Relaxed structures: AlP

The amount of S in AlP was varied, by putting it in place of one P atom in cells of 36, 16 and 8 atoms. In each cell the atoms and the lattice relaxed.

S substituting for P in AlP (P63mc), 5.56% S, relaxed in PBE (VASP):
{"group": "R3m", "cell": {"a": 11.701, "c": 18.96}, "sites": [["Al", "3a", 0, 0, 0.2783], ["Al", "3a", 0, 0, 0.609], ["Al", "3a", 0, 0, 0.9451], ["Al", "9b", 0.1041, 0.552, 0.4452], ["Al", "9b", 0.1106, 0.2212, 0.4459], ["Al", "9b", 0.1108, 0.2216, 0.1115], ["Al", "18c", 0.0011, 0.3342, 0.9446], ["P", "3a", 0, 0, 0.0703], ["P", "3a", 0, 0, 0.4043], ["P", "9b", 0.1107, 0.2214, 0.9034], ["P", "9b", 0.1108, 0.5554, 0.2388], ["P", "9b", 0.1109, 0.2217, 0.2371], ["P", "18c", 0.0004, 0.3325, 0.4038], ["S", "3a", 0, 0, 0.7375]]}

S substituting for P in AlP (P63mc), 12.5% S, relaxed in PBE (VASP):
16
Lattice="-3.8961 0.0015 6.3096 3.8961 0.0015 6.3096 -3.8961 6.7678 0.0015" pbc="T T T"
P 0 2.256 2.425
P -1.953 5.639 2.4
Al -1.961 1.131 3.151
Al -3.896 4.499 3.165
P -1.967 1.135 5.535
P 1.967 1.135 5.535
P -3.896 4.496 5.545
S 0 4.514 5.544
Al 0 2.186 6.31
Al -5.779 5.681 6.337
Al -2.013 5.681 6.337
Al -3.896 2.261 6.35
P 0 2.264 8.676
P -1.943 5.64 8.71
Al -3.896 4.515 9.428
Al -1.935 1.133 9.461

S substituting for P in AlP (P63mc), 25% S, relaxed in PBE (VASP):
8
Lattice="3.9646 0 0 -1.9823 -3.4334 0 0 0 -12.2435" pbc="T T T"
P 1.982 -1.144 -9.954
Al 0 -2.289 -9.205
P 0 -2.289 -6.818
Al 1.982 -1.144 -6.105
P 1.982 -1.144 -3.695
Al 0 -2.289 -3.104
S 0 -2.289 -0.726
Al 1.982 -1.144 -0.063
